Relaxed structures: SrSm2Al2O7

One point defect at a time was put into SrSm2Al2O7: O vacancy (site 1 of 3); O vacancy (site 3 of 3). The perfect cell has 48 atoms. Its lattice was held, and the atoms relaxed.

SrSm2Al2O7 (I4/mmm), spin-polarized, relaxed in r2SCAN:
{"group": "I4/mmm", "cell": {"a": 3.715, "c": 19.873}, "sites": [["Al", "4e", 0, 0, 0.4062], ["O", "2b", 0, 0, 0.5], ["O", "4e", 0, 0, 0.2979], ["O", "8g", 0, 0.5, 0.1029], ["Sm", "4e", 0, 0, 0.1816], ["Sr", "2a", 0, 0, 0]]}

A neutral O vacancy (site 1 of 3) in SrSm2Al2O7 (I4/mmm), 48-atom cell, spin-polarized, relaxed in PBEsol:
{"group": "C2/m", "cell": {"a": 10.485, "b": 10.485, "c": 10.204, "beta": 104.89}, "sites": [["Al", "4i", 0.0473, 0.5, 0.1904], ["Al", "4i", 0.0557, 0, 0.2222], ["Al", "8j", 0.2032, 0.2503, 0.8121], ["O", "2b", 0, 0.5, 0], ["O", "4e", 0.25, 0.25, 0], ["O", "4i", 0.0992, 0.5, 0.4011], ["O", "4i", 0.1029, 0, 0.4062], ["O", "8j", 0.0732, 0.122, 0.8041], ["O", "8j", 0.0742, 0.3749, 0.797], ["O", "8j", 0.1509, 0.2513, 0.6027], ["O", "8j", 0.1704, 0.122, 0.1946], ["O", "8j", 0.1757, 0.3749, 0.2035], ["Sm", "4i", 0.1551, 0.5, 0.6368], ["Sm", "4i", 0.164, 0, 0.6389], ["Sm", "8j", 0.0912, 0.2544, 0.3653], ["Sr", "4g", 0, 0.2565, 0], ["Sr", "4i", 0.2433, 0.5, 0.9996]]}
